Relaxed structures: Pb4S3Se

Films of Pb4S3Se with (010) faces were cut to different thicknesses. Each has the bulk's composition, and bare surfaces. Indices refer to the conventional cell of the ordered crystal (P21/m). On the cubic axes of the simpler crystal in which S and Se aren't told apart, (010) is of the type {110}. The in-plane lattice was held at the bulk's, and all atoms relaxed.

The (010) surface of Pb4S3Se (P21/m), 4.2 Å film, relaxed in HSE06:
16
Lattice="12.768 -0.0029 0 -2.8323 8.0319 0 0 0 15.1056" pbc="T T F"
Pb 3.993 2.538 6.487
Pb 2.497 6.528 6.51
Pb 10.908 0.472 6.58
Pb 9.568 4.51 6.601
Se 1.076 1.5 6.661
S 6.753 3.527 6.933
S -0.338 5.532 6.865
S 5.284 7.506 6.93
S 4.651 0.523 8.176
S 10.273 2.497 8.24
S 3.182 4.502 8.173
Se 8.86 6.529 8.445
Pb 0.367 3.519 8.505
Pb -0.973 7.557 8.526
Pb 7.438 1.501 8.596
Pb 5.943 5.491 8.618

The (010) surface of Pb4S3Se (P21/m), 4.2 Å film, relaxed in PBEsol:
16
Lattice="12.6247 0.0003 0 -2.7985 7.9436 0 0 0 15.1056" pbc="T T F"
Pb 3.947 2.511 6.499
Pb 2.464 6.456 6.522
Pb 10.79 0.464 6.592
Se 1.063 1.481 6.625
Pb 9.467 4.474 6.613
S -0.337 5.472 6.839
S 6.685 3.494 6.904
S 5.226 7.423 6.899
S 4.6 0.521 8.206
S 3.141 4.45 8.202
S 10.163 2.472 8.267
Pb 0.359 3.47 8.493
Se 8.763 6.463 8.48
Pb -0.963 7.48 8.514
Pb 7.363 1.488 8.584
Pb 5.88 5.433 8.607

The (010) surface of Pb4S3Se (P21/m), 4.2 Å film, relaxed in r2SCAN:
16
Lattice="12.7797 -0.0019 0 -2.8343 8.0396 0 0 0 15.1056" pbc="T T F"
Pb 3.997 2.542 6.474
Pb 2.498 6.535 6.498
Pb 10.917 0.473 6.565
Pb 9.579 4.517 6.586
Se 1.078 1.501 6.67
S 6.76 3.531 6.936
S -0.338 5.537 6.87
S 5.29 7.513 6.933
S 4.655 0.525 8.173
S 10.283 2.501 8.235
S 3.185 4.507 8.169
Se 8.867 6.537 8.436
Pb 0.367 3.52 8.519
Pb -0.971 7.565 8.541
Pb 7.447 1.503 8.608
Pb 5.948 5.496 8.631

The (010) surface of Pb4S3Se (P21/m), 6.3 Å film, relaxed in HSE06:
24
Lattice="12.768 -0.0029 0 -2.8323 8.0319 0 0 0 17.2111" pbc="T T F"
Se 0.844 1.438 6.449
Pb 11.127 0.635 6.578
Pb 4.163 2.581 6.619
S 6.517 3.412 6.636
Pb 9.862 4.563 6.57
Pb 2.711 6.598 6.621
S 5.063 7.418 6.62
S -0.571 5.453 6.653
S 4.633 0.502 8.606
Pb 7.47 1.506 8.606
S 10.295 2.544 8.606
Pb 0.378 3.541 8.606
S 3.189 4.499 8.606
Pb 5.997 5.497 8.606
Se 8.845 6.518 8.606
Pb -1.026 7.531 8.606
Pb 11.127 0.635 10.633
Pb 4.163 2.581 10.592
S 6.517 3.412 10.575
Pb 9.862 4.563 10.641
S -0.571 5.453 10.558
Pb 2.711 6.598 10.59
S 5.063 7.418 10.591
Se 0.844 1.438 10.762

The (010) surface of Pb4S3Se (P21/m), 6.3 Å film, relaxed in PBEsol:
24
Lattice="12.6247 0.0003 0 -2.7985 7.9436 0 0 0 17.2111" pbc="T T F"
Se 0.86 1.424 6.481
Pb 10.972 0.625 6.597
Pb 4.091 2.549 6.638
Pb 9.725 4.501 6.584
Pb 2.655 6.522 6.642
S 5.034 7.349 6.642
S 6.469 3.388 6.654
S -0.543 5.396 6.665
S 4.577 0.5 8.606
Pb 7.402 1.495 8.606
S 10.174 2.514 8.606
Pb 0.386 3.502 8.606
S 3.148 4.454 8.606
Pb 5.944 5.441 8.606
Se 8.747 6.452 8.606
Pb -0.999 7.453 8.606
S -0.543 5.396 10.546
Pb 10.972 0.625 10.614
Pb 4.091 2.549 10.573
S 6.469 3.388 10.557
Pb 9.725 4.501 10.627
Pb 2.655 6.522 10.569
S 5.034 7.349 10.569
Se 0.86 1.424 10.73

The (010) surface of Pb4S3Se (P21/m), 6.3 Å film, relaxed in r2SCAN:
24
Lattice="12.7797 -0.0019 0 -2.8343 8.0396 0 0 0 17.2111" pbc="T T F"
Se 0.848 1.439 6.452
Pb 11.129 0.636 6.571
Pb 4.164 2.582 6.612
S 6.531 3.42 6.635
Pb 9.863 4.565 6.563
Pb 2.705 6.602 6.616
S 5.071 7.427 6.621
S -0.568 5.458 6.651
S 4.634 0.503 8.606
Pb 7.489 1.51 8.606
S 10.3 2.545 8.606
Pb 0.389 3.547 8.606
S 3.189 4.502 8.606
Pb 6.012 5.507 8.606
Se 8.851 6.526 8.606
Pb -1.017 7.543 8.606
Pb 11.129 0.636 10.64
Pb 4.164 2.582 10.599
S 6.531 3.42 10.576
Pb 9.863 4.565 10.648
S -0.568 5.458 10.56
Pb 2.705 6.602 10.595
S 5.071 7.427 10.591
Se 0.848 1.439 10.76

The (010) surface of Pb4S3Se (P21/m), 8.4 Å film, relaxed in HSE06:
32
Lattice="12.768 -0.0029 0 -2.8323 8.0319 0 0 0 19.3167" pbc="T T F"
Pb 10.639 0.422 6.396
Pb 3.723 2.443 6.399
Pb 9.39 4.404 6.415
Pb 2.284 6.454 6.398
Se 0.603 1.349 6.572
S -0.818 5.342 6.734
S 6.273 3.358 6.842
S 4.835 7.347 6.844
S 4.168 0.337 8.083
S 9.805 2.334 8.135
S 2.713 4.354 8.085
Se 8.397 6.365 8.219
Pb 0.1 3.431 8.447
Pb -1.276 7.437 8.44
Pb 7.193 1.425 8.549
Pb 5.695 5.394 8.561
Pb 4.241 2.635 10.756
Pb 2.743 6.604 10.768
Pb 11.212 0.592 10.876
Pb 9.836 4.598 10.87
Se 1.539 1.664 11.098
S 7.223 3.675 11.232
S 0.131 5.695 11.182
S 5.768 7.692 11.233
S 5.101 0.682 12.473
S 3.663 4.671 12.475
S 10.754 2.687 12.582
Se 9.332 6.68 12.744
Pb 7.652 1.575 12.919
Pb 0.546 3.625 12.902
Pb 6.212 5.586 12.917
Pb -0.703 7.607 12.92

The (010) surface of Pb4S3Se (P21/m), 8.4 Å film, relaxed in PBEsol:
32
Lattice="12.6247 0.0003 0 -2.7985 7.9436 0 0 0 19.3167" pbc="T T F"
Pb 10.805 0.537 6.521
Se 1.01 1.475 6.493
Pb 3.974 2.522 6.496
Pb 9.542 4.438 6.531
Pb 2.52 6.477 6.506
S -0.4 5.434 6.648
S 6.64 3.469 6.772
S 5.183 7.416 6.766
S 4.554 0.499 8.237
S 3.102 4.446 8.233
S 10.13 2.466 8.313
Pb 0.339 3.485 8.402
Se 8.729 6.45 8.363
Pb -0.996 7.444 8.393
Pb 7.358 1.492 8.52
Pb 5.9 5.436 8.523
Pb 3.927 2.508 10.793
Pb 2.468 6.452 10.797
Pb 10.822 0.5 10.923
Pb 9.487 4.459 10.915
Se 1.098 1.494 10.954
S -0.303 5.478 11.004
S 6.725 3.498 11.083
S 5.273 7.445 11.08
S 3.186 4.475 12.545
S 4.644 0.528 12.551
S 10.226 2.51 12.668
Pb 7.307 1.467 12.811
Pb 0.284 3.506 12.786
Pb 5.852 5.422 12.82
Se 8.817 6.469 12.824
Pb -0.978 7.407 12.796

The (010) surface of Pb4S3Se (P21/m), 8.4 Å film, relaxed in r2SCAN:
32
Lattice="12.7797 -0.0019 0 -2.8343 8.0396 0 0 0 19.3167" pbc="T T F"
Pb 10.62 0.421 6.399
Pb 3.702 2.436 6.411
Pb 9.369 4.391 6.418
Pb 2.254 6.45 6.409
Se 0.575 1.341 6.606
S -0.846 5.339 6.761
S 6.255 3.35 6.862
S 4.812 7.348 6.864
S 4.14 0.326 8.108
S 2.687 4.348 8.108
S 9.785 2.327 8.159
Se 8.374 6.361 8.218
Pb 0.073 3.429 8.487
Pb -1.304 7.432 8.48
Pb 7.177 1.417 8.584
Pb 5.68 5.394 8.591
Pb 4.265 2.644 10.726
Pb 2.769 6.621 10.733
Pb 11.249 0.606 10.837
Pb 9.872 4.609 10.83
Se 1.571 1.677 11.099
S 7.258 3.689 11.209
S 0.16 5.71 11.158
S 5.806 7.711 11.208
S 5.133 0.689 12.453
S 3.691 4.687 12.455
S 10.791 2.699 12.556
Se 9.37 6.696 12.711
Pb 7.691 1.588 12.908
Pb 0.576 3.647 12.898
Pb 6.244 5.601 12.906
Pb -0.674 7.617 12.917

The (010) surface of Pb4S3Se (P21/m), 10.5 Å film, relaxed in HSE06:
40
Lattice="12.768 -0.0029 0 -2.8323 8.0319 0 0 0 21.4223" pbc="T T F"
Se 0.941 1.459 6.435
Pb 11.127 0.609 6.523
Pb 9.822 4.547 6.512
Pb 4.15 2.584 6.598
S -0.522 5.458 6.583
Pb 2.71 6.617 6.597
S 5.144 7.467 6.647
S 6.591 3.45 6.658
S 10.292 2.516 8.399
Pb 0.373 3.549 8.44
S 3.173 4.511 8.436
Pb -1.004 7.514 8.442
S 4.632 0.51 8.471
Pb 7.474 1.518 8.506
Pb 5.993 5.502 8.513
Se 8.846 6.517 8.463
Pb 11.057 0.58 10.711
Se 0.849 1.426 10.711
Pb 4.046 2.547 10.711
S 6.48 3.418 10.711
Pb 9.754 4.524 10.711
S -0.601 5.431 10.711
Pb 2.6 6.569 10.711
S 5.037 7.417 10.711
Pb 7.474 1.518 12.916
Pb 5.993 5.502 12.91
S 4.632 0.51 12.952
S 10.292 2.516 13.023
Pb 0.373 3.549 12.982
S 3.173 4.511 12.986
Se 8.846 6.517 12.959
Pb -1.004 7.514 12.98
Pb 4.15 2.584 14.824
S 6.591 3.45 14.764
S -0.522 5.458 14.84
Pb 2.71 6.617 14.825
S 5.144 7.467 14.775
Pb 11.127 0.609 14.899
Pb 9.822 4.547 14.91
Se 0.941 1.459 14.988

The (010) surface of Pb4S3Se (P21/m), 10.5 Å film, relaxed in PBEsol:
40
Lattice="12.6247 0.0003 0 -2.7985 7.9436 0 0 0 21.4223" pbc="T T F"
Se 0.945 1.45 6.485
Pb 10.969 0.608 6.582
Pb 9.684 4.477 6.567
S -0.499 5.397 6.623
Pb 4.076 2.552 6.662
S 6.538 3.422 6.697
Pb 2.654 6.534 6.661
S 5.107 7.39 6.685
S 4.575 0.505 8.534
S 10.168 2.491 8.486
Pb 0.373 3.514 8.497
S 3.131 4.462 8.514
Se 8.748 6.447 8.505
Pb -0.981 7.43 8.489
Pb 7.398 1.504 8.557
Pb 5.938 5.446 8.559
Pb 10.893 0.572 10.711
Se 0.874 1.414 10.711
Pb 3.981 2.522 10.711
S 6.465 3.398 10.711
Pb 9.62 4.465 10.711
S -0.545 5.389 10.711
Pb 2.546 6.491 10.711
S 5.03 7.357 10.711
S 4.575 0.505 12.888
Pb 7.398 1.504 12.865
S 10.168 2.491 12.936
Pb 0.373 3.514 12.925
S 3.131 4.462 12.909
Pb 5.938 5.446 12.864
Se 8.748 6.447 12.917
Pb -0.981 7.43 12.933
S 6.538 3.422 14.726
S 5.107 7.39 14.737
Pb 10.969 0.608 14.84
Pb 4.076 2.552 14.761
S -0.499 5.397 14.799
Pb 2.654 6.534 14.762
Se 0.945 1.45 14.938
Pb 9.684 4.477 14.855

The (010) surface of Pb4S3Se (P21/m), 10.5 Å film, relaxed in r2SCAN:
40
Lattice="12.7797 -0.0019 0 -2.8343 8.0396 0 0 0 21.4223" pbc="T T F"
Se 0.943 1.462 6.438
Pb 11.133 0.614 6.515
Pb 9.829 4.548 6.504
Pb 4.152 2.589 6.594
S -0.517 5.463 6.583
Pb 2.708 6.62 6.593
S 5.152 7.476 6.647
S 6.605 3.453 6.659
S 10.298 2.52 8.409
Pb 0.381 3.556 8.45
S 3.175 4.516 8.446
Pb -0.998 7.523 8.447
S 4.633 0.51 8.472
Pb 7.49 1.522 8.513
Pb 6.007 5.511 8.518
Se 8.852 6.524 8.454
Pb 11.05 0.581 10.711
Se 0.849 1.425 10.711
Pb 4.043 2.547 10.711
S 6.491 3.422 10.711
Pb 9.749 4.523 10.711
S -0.6 5.436 10.711
Pb 2.589 6.574 10.711
S 5.043 7.422 10.711
Pb 7.49 1.522 12.91
Pb 6.007 5.511 12.904
S 4.633 0.51 12.951
S 10.298 2.52 13.013
Pb 0.381 3.556 12.973
S 3.175 4.516 12.976
Se 8.852 6.524 12.968
Pb -0.998 7.523 12.975
Pb 4.152 2.589 14.829
S 6.605 3.453 14.763
S -0.517 5.463 14.839
Pb 2.708 6.62 14.829
S 5.152 7.476 14.775
Pb 11.133 0.614 14.907
Pb 9.829 4.548 14.918
Se 0.943 1.462 14.984
